Crystal record: Zr2P2Te (Immm)

This crystal was modelled from Zr2N2Te (Immm) by replacing N by P.

r2SCAN: meta-GGA DFT (VASP), gave the structure
PBEsol: plane-wave DFT (Quantum ESPRESSO), relaxed for itself
PET-OMat-S: machine-learned potential, relaxed for itself

Computing times, on virtual CPUs of a shared Intel Xeon server
Method | k-points | One run
r2SCAN (VASP) | 9×9×9 | not given
PBEsol (Quantum ESPRESSO) | 9×9×9 | 2.9 min on 2 CPUs
M11-L (VASP) | 9×9×9 | not given
HSE06 (VASP) | 8×8×8 | not given
PET-OMat-S | n/a | under 1 s on 1 CPU
One run is the wall time to compute the 5-atom cell from scratch, at fixed geometry with those k-points, plus any analysis of its bands, orbitals and charges, which differs between methods. HSE06 (VASP) takes its exact exchange from every second k-point along each axis.

The cell's proportions changed by 28% as it relaxed. The formation energy's elemental references include orthorhombic P. The density of states is a broadened average over interpolated bands, and can be 20% or more from the value at the Fermi level itself.

The crystal is orthorhombic (Immm). Its primitive cell in extended XYZ format, in Å:
5
Lattice="0 -3.905 0 -5.1854 0 0 2.5927 1.9525 -6.2728" pbc="T T T"
P -2.593 0 -2.307
P 0 -1.953 -3.966
Zr -2.593 -1.953 -4.016
Zr 0 0 -2.257
Te 0 -1.953 0

At 0 K, PET-OMat-S finds no imaginary vibration in a supercell of 80 atoms.

Method | Formation energy (eV/atom) | Volume per atom (Å³) | Bulk modulus (GPa) | Density of states at E_F (states/eV per atom)
r2SCAN | −1.070 | 25.40 | n/a | 0.08
PBEsol | −0.907 | 23.98 | n/a | 0.21
PET-OMat-S | −0.923 | 25.31 | 58 | n/a

It has no band gap in r2SCAN, and the states at the Fermi level are mainly Zr d and P p. It has none in HSE06 either.